Relaxed structures: YVO4

In YVO4, one Y atom in 6 was replaced by Rh, Pt or Au. All runs used one cell of 36 atoms, in which the atoms and the lattice relaxed.

Rh substituting for Y in YVO4 (I41/amd), 1 in 6, spin-polarized, relaxed in HSE06:
{"group": "I-4m2", "cell": {"a": 7.105, "c": 18.658}, "sites": [["O", "8i", 0, 0.1831, 0.058], ["O", "8i", 0, 0.1836, 0.3924], ["O", "8i", 0, 0.1852, 0.7232], ["O", "8i", 0, 0.317, 0.192], ["O", "8i", 0, 0.3171, 0.8545], ["O", "8i", 0, 0.3179, 0.5285], ["Rh", "2d", 0, 0.5, 0.75], ["V", "2a", 0, 0, 0], ["V", "2c", 0, 0.5, 0.25], ["V", "4e", 0, 0, 0.3339], ["V", "4f", 0, 0.5, 0.5867], ["Y", "2b", 0, 0, 0.5], ["Y", "4e", 0, 0, 0.1687], ["Y", "4f", 0, 0.5, 0.0827]]}

Rh substituting for Y in YVO4 (I41/amd), 1 in 6, spin-polarized, relaxed in PBEsol:
{"group": "I-4m2", "cell": {"a": 7.083, "c": 18.612}, "sites": [["O", "8i", 0, 0.1847, 0.0586], ["O", "8i", 0, 0.1851, 0.3926], ["O", "8i", 0, 0.1879, 0.7242], ["O", "8i", 0, 0.3148, 0.8548], ["O", "8i", 0, 0.3152, 0.1914], ["O", "8i", 0, 0.3161, 0.5274], ["Rh", "2d", 0, 0.5, 0.75], ["V", "2a", 0, 0, 0], ["V", "2c", 0, 0.5, 0.25], ["V", "4e", 0, 0, 0.3334], ["V", "4f", 0, 0.5, 0.5862], ["Y", "2b", 0, 0, 0.5], ["Y", "4e", 0, 0, 0.1683], ["Y", "4f", 0, 0.5, 0.0828]]}

Rh substituting for Y in YVO4 (I41/amd), 1 in 6, spin-polarized, relaxed in r2SCAN:
{"group": "I-4m2", "cell": {"a": 7.107, "c": 18.74}, "sites": [["O", "8i", 0, 0.1841, 0.0582], ["O", "8i", 0, 0.1846, 0.3923], ["O", "8i", 0, 0.1868, 0.7236], ["O", "8i", 0, 0.3158, 0.8549], ["O", "8i", 0, 0.3159, 0.1918], ["O", "8i", 0, 0.3167, 0.5279], ["Rh", "2d", 0, 0.5, 0.75], ["V", "2a", 0, 0, 0], ["V", "2c", 0, 0.5, 0.25], ["V", "4e", 0, 0, 0.3336], ["V", "4f", 0, 0.5, 0.5864], ["Y", "2b", 0, 0, 0.5], ["Y", "4e", 0, 0, 0.1685], ["Y", "4f", 0, 0.5, 0.0828]]}

Rh substituting for Y in YVO4 (I41/amd), 1 in 6, spin-polarized, relaxed in r2SCAN+rVV10:
{"group": "I-4m2", "cell": {"a": 7.079, "c": 18.711}, "sites": [["O", "8i", 0, 0.1846, 0.0583], ["O", "8i", 0, 0.185, 0.3923], ["O", "8i", 0, 0.1877, 0.7237], ["O", "8i", 0, 0.3154, 0.1918], ["O", "8i", 0, 0.3154, 0.8549], ["O", "8i", 0, 0.3162, 0.5278], ["Rh", "2d", 0, 0.5, 0.75], ["V", "2a", 0, 0, 0], ["V", "2c", 0, 0.5, 0.25], ["V", "4e", 0, 0, 0.3335], ["V", "4f", 0, 0.5, 0.5863], ["Y", "2b", 0, 0, 0.5], ["Y", "4e", 0, 0, 0.1684], ["Y", "4f", 0, 0.5, 0.0828]]}

Pt substituting for Y in YVO4 (I41/amd), 1 in 6, spin-polarized, relaxed in HSE06:
36
Lattice="0.0982 7.1693 -0.0354 7.1693 0.0982 -0.0354 3.5831 -3.488 -9.3754" pbc="T T T"
O 8.525 3.746 -8.955
O 5.912 3.75 -8.926
O 8.416 0.145 -8.339
O 5.845 0.406 -8.313
V 7.229 3.744 -7.857
Pt 4.322 -0.616 -7.822
O 3.3 -2.139 -7.331
O 3.659 2.459 -7.34
O 7.125 -2.108 -6.753
O 7.227 2.448 -6.759
Y 7.198 0.176 -6.268
V 3.594 3.663 -6.243
O 4.857 -0.115 -5.949
O 2.141 0.059 -5.504
O 4.927 3.707 -5.197
O 2.305 3.568 -5.147
V 3.576 0.039 -4.724
Y 7.205 3.706 -4.71
O 7.079 1.429 -4.272
O 7.088 -1.188 -4.188
O 3.704 1.361 -3.664
O 3.598 -1.242 -3.607
V 7.143 0.149 -3.152
Y 3.648 3.644 -3.152
O 1.365 3.596 -2.661
O 5.931 3.588 -2.639
O 1.31 0.105 -2.08
O 5.863 0.213 -2.031
Y 3.586 0.087 -1.594
V 7.253 3.716 -1.58
O 3.724 4.987 -1.156
O 3.585 2.365 -1.106
O 7.233 5.151 -0.8
O 0.237 2.336 -0.319
V 3.629 3.698 -0.061
Y 7.214 7.263 -0.071

Pt substituting for Y in YVO4 (I41/amd), 1 in 6, spin-polarized, relaxed in PBEsol:
36
Lattice="0.1035 7.1462 -0.0364 7.1462 0.1035 -0.0364 3.5702 -3.4725 -9.3455" pbc="T T T"
O 5.895 3.744 -8.918
O 8.523 3.743 -8.934
O 8.397 0.131 -8.272
O 5.806 0.445 -8.295
Pt 4.315 -0.616 -7.797
V 7.215 3.734 -7.834
O 3.671 2.448 -7.36
O 3.254 -2.107 -7.3
O 7.101 -2.092 -6.713
O 7.206 2.425 -6.734
Y 7.172 0.172 -6.245
V 3.583 3.652 -6.233
O 4.852 -0.109 -5.934
O 9.262 0.174 -5.516
O 4.923 3.705 -5.178
O 2.287 3.53 -5.13
V 3.568 0.044 -4.702
Y 7.182 3.699 -4.701
O 7.05 1.444 -4.268
O 7.061 -1.19 -4.19
O 3.583 -1.25 -3.579
O 3.703 1.373 -3.633
V 7.12 0.155 -3.143
Y 3.64 3.635 -3.143
O 1.379 3.589 -2.67
O 5.902 3.572 -2.653
O 1.319 0.11 -2.059
O 5.831 0.225 -2.018
Y 3.576 0.093 -1.584
V 7.231 3.707 -1.584
O 3.745 4.988 -1.156
O 3.57 2.352 -1.108
O 7.205 5.159 -0.806
O 0.238 2.319 -0.315
V 3.623 3.692 -0.053
Y 7.103 0.103 -0.041

Pt substituting for Y in YVO4 (I41/amd), 1 in 6, spin-polarized, relaxed in r2SCAN:
36
Lattice="0.1055 7.1634 -0.0332 7.1634 0.1055 -0.0332 3.5735 -3.4844 -9.4098" pbc="T T T"
Y 10.792 3.778 -9.473
O 8.53 3.747 -8.985
O 5.901 3.752 -8.962
O 8.424 0.14 -8.351
O 5.83 0.43 -8.349
V 7.225 3.745 -7.883
Pt 4.308 -0.607 -7.849
O 3.666 2.44 -7.381
O 3.271 -2.128 -7.35
O 7.112 -2.094 -6.77
O 7.223 2.44 -6.78
Y 7.193 0.178 -6.292
V 3.59 3.654 -6.269
O 4.859 -0.106 -5.973
O 2.13 0.065 -5.525
O 2.295 3.551 -5.163
O 4.932 3.71 -5.216
V 3.576 0.044 -4.739
Y 7.198 3.709 -4.725
O 7.065 1.442 -4.29
O 7.076 -1.191 -4.204
O 3.709 1.374 -3.669
O 3.597 -1.248 -3.616
V 7.135 0.156 -3.161
Y 3.647 3.644 -3.161
O 1.376 3.589 -2.673
O 5.918 3.582 -2.653
O 1.319 0.11 -2.085
O 5.849 0.226 -2.032
Y 3.582 0.093 -1.597
V 7.247 3.715 -1.584
O 3.74 4.996 -1.159
O 3.581 2.359 -1.106
O 7.226 5.161 -0.797
O 0.234 2.327 -0.316
V 3.638 3.702 -0.054

Pt substituting for Y in YVO4 (I41/amd), 1 in 6, spin-polarized, relaxed in r2SCAN+rVV10:
36
Lattice="0.1144 7.1303 -0.0314 7.1303 0.1144 -0.0314 3.55 -3.4658 -9.3951" pbc="T T T"
Y 10.744 3.774 -9.454
O 8.496 3.739 -8.969
O 5.871 3.742 -8.947
O 8.401 0.145 -8.332
O 5.801 0.444 -8.335
V 7.193 3.737 -7.868
Pt 4.281 -0.596 -7.836
O 3.654 2.415 -7.371
O 3.241 -2.116 -7.337
O 7.073 -2.071 -6.757
O 7.191 2.433 -6.767
Y 7.155 0.186 -6.281
V 3.576 3.631 -6.261
O 4.839 -0.1 -5.964
O 2.117 0.068 -5.516
O 2.284 3.529 -5.155
O 4.916 3.698 -5.21
V 3.561 0.048 -4.73
Y 7.168 3.703 -4.716
O 7.025 1.45 -4.283
O 7.036 -1.179 -4.196
O 3.695 1.376 -3.661
O 3.581 -1.243 -3.608
V 7.099 0.167 -3.154
Y 3.635 3.631 -3.154
O 1.378 3.57 -2.669
O 5.89 3.571 -2.648
O 1.315 0.115 -2.081
O 5.816 0.24 -2.026
Y 3.563 0.097 -1.592
V 7.217 3.704 -1.579
O 3.737 4.982 -1.154
O 3.568 2.349 -1.099
O 7.197 5.149 -0.792
O 0.235 2.312 -0.313
V 3.634 3.69 -0.048

Au substituting for Y in YVO4 (I41/amd), 1 in 6, relaxed in HSE06:
{"group": "I-4m2", "cell": {"a": 6.976, "c": 19.25}, "sites": [["Au", "2d", 0, 0.5, 0.75], ["O", "8i", 0, 0.181, 0.3792], ["O", "8i", 0, 0.1867, 0.0562], ["O", "8i", 0, 0.2, 0.734], ["O", "8i", 0, 0.3069, 0.8742], ["O", "8i", 0, 0.3124, 0.5175], ["O", "8i", 0, 0.3142, 0.1933], ["V", "2a", 0, 0, 0], ["V", "2c", 0, 0.5, 0.25], ["V", "4e", 0, 0, 0.3232], ["V", "4f", 0, 0.5, 0.5753], ["Y", "2b", 0, 0, 0.5], ["Y", "4e", 0, 0, 0.1595], ["Y", "4f", 0, 0.5, 0.0864]]}

Au substituting for Y in YVO4 (I41/amd), 1 in 6, relaxed in PBEsol:
{"group": "I-4m2", "cell": {"a": 6.976, "c": 19.139}, "sites": [["Au", "2d", 0, 0.5, 0.75], ["O", "8i", 0, 0.1828, 0.3812], ["O", "8i", 0, 0.1882, 0.0568], ["O", "8i", 0, 0.1998, 0.7339], ["O", "8i", 0, 0.3049, 0.8728], ["O", "8i", 0, 0.3116, 0.5176], ["O", "8i", 0, 0.3129, 0.1927], ["V", "2a", 0, 0, 0], ["V", "2c", 0, 0.5, 0.25], ["V", "4e", 0, 0, 0.324], ["V", "4f", 0, 0.5, 0.5759], ["Y", "2b", 0, 0, 0.5], ["Y", "4e", 0, 0, 0.1597], ["Y", "4f", 0, 0.5, 0.0862]]}

Au substituting for Y in YVO4 (I41/amd), 1 in 6, relaxed in r2SCAN:
{"group": "I-4m2", "cell": {"a": 6.998, "c": 19.261}, "sites": [["Au", "2d", 0, 0.5, 0.75], ["O", "8i", 0, 0.1821, 0.381], ["O", "8i", 0, 0.1875, 0.0565], ["O", "8i", 0, 0.1987, 0.7335], ["O", "8i", 0, 0.306, 0.8727], ["O", "8i", 0, 0.3121, 0.5182], ["O", "8i", 0, 0.3136, 0.193], ["V", "2a", 0, 0, 0], ["V", "2c", 0, 0.5, 0.25], ["V", "4e", 0, 0, 0.3243], ["V", "4f", 0, 0.5, 0.5762], ["Y", "2b", 0, 0, 0.5], ["Y", "4e", 0, 0, 0.16], ["Y", "4f", 0, 0.5, 0.0859]]}

Au substituting for Y in YVO4 (I41/amd), 1 in 6, relaxed in r2SCAN+rVV10:
{"group": "I-4m2", "cell": {"a": 6.977, "c": 19.209}, "sites": [["Au", "2d", 0, 0.5, 0.75], ["O", "8i", 0, 0.1824, 0.3813], ["O", "8i", 0, 0.1879, 0.0565], ["O", "8i", 0, 0.1991, 0.7335], ["O", "8i", 0, 0.3057, 0.8723], ["O", "8i", 0, 0.3119, 0.5183], ["O", "8i", 0, 0.3132, 0.1929], ["V", "2a", 0, 0, 0], ["V", "2c", 0, 0.5, 0.25], ["V", "4e", 0, 0, 0.3244], ["V", "4f", 0, 0.5, 0.5764], ["Y", "2b", 0, 0, 0.5], ["Y", "4e", 0, 0, 0.1601], ["Y", "4f", 0, 0.5, 0.0859]]}
